Relaxed structures: Ca2PtAu

In Ca2PtAu, every Ca atom was replaced by Sr or Ba. Each began in the structure of Ca2PtAu, and the atoms and the lattice relaxed within its symmetry.

Ca2PtAu (Amm2), relaxed in PBEsol (our DFT code):
{"group": "Amm2", "cell": {"a": 4.422, "b": 3.92, "c": 10.727}, "sites": [["Au", "2b", 0.5, 0, 0.5628], ["Ca", "2a", 0, 0, 0.9995], ["Ca", "2b", 0.5, 0, 0.2814], ["Pt", "2a", 0, 0, 0.7198]]}

Ca2PtAu (Amm2), relaxed in BEEF-vdW (VASP):
{"group": "Amm2", "cell": {"a": 4.565, "b": 4.001, "c": 11.009}, "sites": [["Au", "2b", 0.5, 0, 0.5581], ["Ca", "2a", 0, 0, 0.0016], ["Ca", "2b", 0.5, 0, 0.2789], ["Pt", "2a", 0, 0, 0.725]]}

Sr2PtAu (Amm2), relaxed in r2SCAN (our DFT code):
{"group": "Amm2", "cell": {"a": 4.571, "b": 4.267, "c": 11.398}, "sites": [["Au", "2b", 0.5, 0, 0.566], ["Pt", "2a", 0, 0, 0.7169], ["Sr", "2a", 0, 0, 0.001], ["Sr", "2b", 0.5, 0, 0.2797]]}

Sr2PtAu (Amm2), relaxed in PBEsol (our DFT code):
{"group": "Amm2", "cell": {"a": 4.525, "b": 4.212, "c": 11.269}, "sites": [["Au", "2b", 0.5, 0, 0.5671], ["Pt", "2a", 0, 0, 0.7156], ["Sr", "2a", 0, 0, 0.0005], ["Sr", "2b", 0.5, 0, 0.2804]]}

Ba2PtAu (Amm2), relaxed in r2SCAN (our DFT code) (doubtful: two programs disagree under PBEsol):
{"group": "Amm2", "cell": {"a": 4.774, "b": 4.424, "c": 11.932}, "sites": [["Au", "2b", 0.5, 0, 0.5651], ["Ba", "2a", 0, 0, 0.0032], ["Ba", "2b", 0.5, 0, 0.277], ["Pt", "2a", 0, 0, 0.7184]]}

Ba2PtAu (Amm2), relaxed in PBEsol (our DFT code) (doubtful: two programs disagree under PBEsol):
{"group": "Amm2", "cell": {"a": 4.678, "b": 4.362, "c": 11.721}, "sites": [["Au", "2b", 0.5, 0, 0.5672], ["Ba", "2a", 0, 0, 0.0018], ["Ba", "2b", 0.5, 0, 0.2782], ["Pt", "2a", 0, 0, 0.7164]]}

Ba2PtAu (Amm2), relaxed in BEEF-vdW (VASP):
{"group": "Amm2", "cell": {"a": 4.969, "b": 4.4, "c": 12.113}, "sites": [["Au", "2b", 0.5, 0, 0.5566], ["Ba", "2a", 0, 0, 0.0063], ["Ba", "2b", 0.5, 0, 0.2738], ["Pt", "2a", 0, 0, 0.7269]]}

Ba2PtAu (Amm2), relaxed in r2SCAN+SOC (our DFT code):
{"group": "Amm2", "cell": {"a": 4.733, "b": 4.455, "c": 11.908}, "sites": [["Au", "2b", 0.5, 0, 0.5682], ["Ba", "2a", 0, 0, 0.0022], ["Ba", "2b", 0.5, 0, 0.2783], ["Pt", "2a", 0, 0, 0.7149]]}

Ba2PtAu (Amm2), relaxed in HSE06 (our DFT code):
{"group": "Amm2", "cell": {"a": 4.802, "b": 4.456, "c": 11.975}, "sites": [["Au", "2b", 0.5, 0, 0.5674], ["Ba", "2a", 0, 0, 0.0038], ["Ba", "2b", 0.5, 0, 0.2771], ["Pt", "2a", 0, 0, 0.7153]]}

Ba2PtAu (Amm2), held on the lattice of Ca2PtAu, relaxed in r2SCAN (our DFT code):
{"group": "Amm2", "cell": {"a": 4.438, "b": 3.978, "c": 10.825}, "sites": [["Au", "2b", 0.5, 0, 0.562], ["Ba", "2a", 0, 0, 0.9954], ["Ba", "2b", 0.5, 0, 0.2833], ["Pt", "2a", 0, 0, 0.723]]}

Ba2PtAu (Amm2), held on the lattice of Ca2PtAu, relaxed in PBEsol (our DFT code):
{"group": "Amm2", "cell": {"a": 4.422, "b": 3.919, "c": 10.727}, "sites": [["Au", "2b", 0.5, 0, 0.5628], ["Ba", "2a", 0, 0, 0.9946], ["Ba", "2b", 0.5, 0, 0.2842], ["Pt", "2a", 0, 0, 0.7221]]}
